Relaxed structures: Pt3Zn

In Pt3Zn, one Pt atom in 24 was replaced by Pd, Ir or Au. All runs used one cell of 32 atoms, in which the atoms and the lattice relaxed.

Pt3Zn (Pm-3m), relaxed in LAK (VASP):
{"group": "Pm-3m", "cell": {"a": 3.952}, "sites": [["Pt", "3c", 0, 0.5, 0.5], ["Zn", "1a", 0, 0, 0]]}

Pd substituting for Pt in Pt3Zn (Pm-3m), 1 in 24, relaxed in PBEsol (VASP):
{"group": "P4/mmm", "cell": {"a": 7.751, "c": 7.742}, "sites": [["Pd", "1a", 0, 0, 0], ["Pt", "1b", 0, 0, 0.5], ["Pt", "1c", 0.5, 0.5, 0], ["Pt", "1d", 0.5, 0.5, 0.5], ["Pt", "2e", 0, 0.5, 0.5], ["Pt", "2f", 0, 0.5, 0], ["Pt", "8s", 0, 0.2497, 0.2506], ["Pt", "8t", 0.2501, 0.5, 0.2496], ["Zn", "4j", 0.2487, 0.2487, 0], ["Zn", "4k", 0.2505, 0.2505, 0.5]]}

Ir substituting for Pt in Pt3Zn (Pm-3m), 1 in 24, relaxed in PBEsol (VASP):
{"group": "P4/mmm", "cell": {"a": 7.73, "c": 7.778}, "sites": [["Ir", "1a", 0, 0, 0], ["Pt", "1b", 0, 0, 0.5], ["Pt", "1c", 0.5, 0.5, 0], ["Pt", "1d", 0.5, 0.5, 0.5], ["Pt", "2e", 0, 0.5, 0.5], ["Pt", "2f", 0, 0.5, 0], ["Pt", "8s", 0, 0.2491, 0.247], ["Pt", "8t", 0.2495, 0.5, 0.2506], ["Zn", "4j", 0.2504, 0.2504, 0], ["Zn", "4k", 0.2489, 0.2489, 0.5]]}

Au substituting for Pt in Pt3Zn (Pm-3m), 1 in 24, relaxed in PBEsol (VASP):
{"group": "P4/mmm", "cell": {"a": 7.773, "c": 7.739}, "sites": [["Au", "1a", 0, 0, 0], ["Pt", "1b", 0, 0, 0.5], ["Pt", "1c", 0.5, 0.5, 0], ["Pt", "1d", 0.5, 0.5, 0.5], ["Pt", "2e", 0, 0.5, 0.5], ["Pt", "2f", 0, 0.5, 0], ["Pt", "8s", 0, 0.2509, 0.2528], ["Pt", "8t", 0.2503, 0.5, 0.2498], ["Zn", "4j", 0.252, 0.252, 0], ["Zn", "4k", 0.2511, 0.2511, 0.5]]}

Au substituting for Pt in Pt3Zn (Pm-3m), 1 in 24, relaxed in LAK (VASP):
{"group": "P4/mmm", "cell": {"a": 7.933, "c": 7.906}, "sites": [["Au", "1a", 0, 0, 0], ["Pt", "1b", 0, 0, 0.5], ["Pt", "1c", 0.5, 0.5, 0], ["Pt", "1d", 0.5, 0.5, 0.5], ["Pt", "2e", 0, 0.5, 0.5], ["Pt", "2f", 0, 0.5, 0], ["Pt", "8s", 0, 0.2509, 0.2541], ["Pt", "8t", 0.2501, 0.5, 0.2496], ["Zn", "4j", 0.2535, 0.2535, 0], ["Zn", "4k", 0.2526, 0.2526, 0.5]]}
